Computed properties of Be3Zn5S8 (P3m1)

Be3Zn5S8 was modelled from Mg3Zn5S8 (P3m1; itself made from ZnS by substitution) by replacing Mg by Be.

We optimised the atoms and lattice with plane-wave r2SCAN in our DFT code, keeping the symmetry. We then ran the hybrid HSE06 (VASP) on the result.

Computing times, on virtual CPUs of a shared AMD EPYC server
Method | k-points | One run
r2SCAN (our DFT code) | 7×7×1 | 39 s on 1 CPU
r2SCAN+D3(BJ)+SOC (our DFT code) | 7×7×1 | 63 s on 2 CPUs
TASK (GPAW) | 7×7×1 | not given
HSE06 (VASP) | 4×4×1 | not given
r2SCANh (VASP) | 4×4×1 | not given
HSE06+BSE (VASP) | 10×10×1 | not given
One run is the wall time to compute the 16-atom cell from scratch, at fixed geometry with those k-points, plus any analysis of its bands, orbitals and charges, which differs between methods. The time of a method with +BSE in its name includes its semilocal bands and screening, but not the run whose gap it borrows.

In a related crystal, the mean lattice thermal conductivity at 300 K still moved with a new fit of force constants to other supercells, with denser k-meshes, and a denser mesh of phonons. The formation energy's elemental references include the S8 molecule. For the thermal conductivity, force constants were fitted to randomly displaced supercells, with k-meshes of their own, for the phonons' Boltzmann equation with three-phonon, four-phonon and isotope scattering. The crystal is perfect, ordered and at its 0 K volume, and conduction and scattering by electrons are left out. With r2SCAN or PBEsol, half of about 90 measured crystals came within a fifth and nine in ten within a factor of 2, not counting the softest and most anharmonic, for which no value is given. A random alloy can conduct several times less than an ordered one, and tens of times less if its masses differ widely. A learned potential lacks long-range dipole forces, and is typically 10 to 25% from DFT.

Property | r2SCAN | HSE06
Band gap (eV) | 3.34 | 4.02
Formation energy (eV/atom) | −1.039 | n/a
Volume per atom (Å³) | 17.67 | n/a
Mean lattice thermal conductivity at 300 K (W/(m K)) | 16.0 | n/a

In r2SCAN the gap is direct; the valence edge is mainly S p; the conduction edge is mainly Zn s and S s. Excitons were added by the Bethe-Salpeter equation (HSE06+BSE, in VASP), on r2SCAN bands moved rigidly to the gap of HSE06. The equation's k-mesh and limited bands can put its refractive index 5% off, or 10% near the absorption edge. HSE06's gap is often 1 to 3 eV too narrow in a wide-gap crystal, and about 1 eV in a thin film, which puts the excitons too low by as much, and an index up to 15% too high. In HSE06+BSE, the mean refractive index at 589 nm is 2.46.

At 0 K, r2SCAN finds no imaginary vibration at the zone centre.

The crystal is trigonal (P3m1). Its primitive cell in fractional coordinates:
a, b, c = 3.673, 3.673, 24.191 Å; α, β, γ = 90°, 90°, 120°
Be 0.3333 0.6667 0.7577
Be 0.6667 0.3333 0.8716
Be 0.6667 0.3333 0.2482
S 0 0 0.5984
S 0.6667 0.3333 0.9579
S 0.3333 0.6667 0.2215
S 0.6667 0.3333 0.3352
S 0.3333 0.6667 0.845
S 0.3333 0.6667 0.4668
S 0.6667 0.3333 0.7306
S 0 0 0.0893
Zn 0.3333 0.6667 0.1255
Zn 0 0 0.9938
Zn 0.3333 0.6667 0.3713
Zn 0 0 0.5029
Zn 0.6667 0.3333 0.6346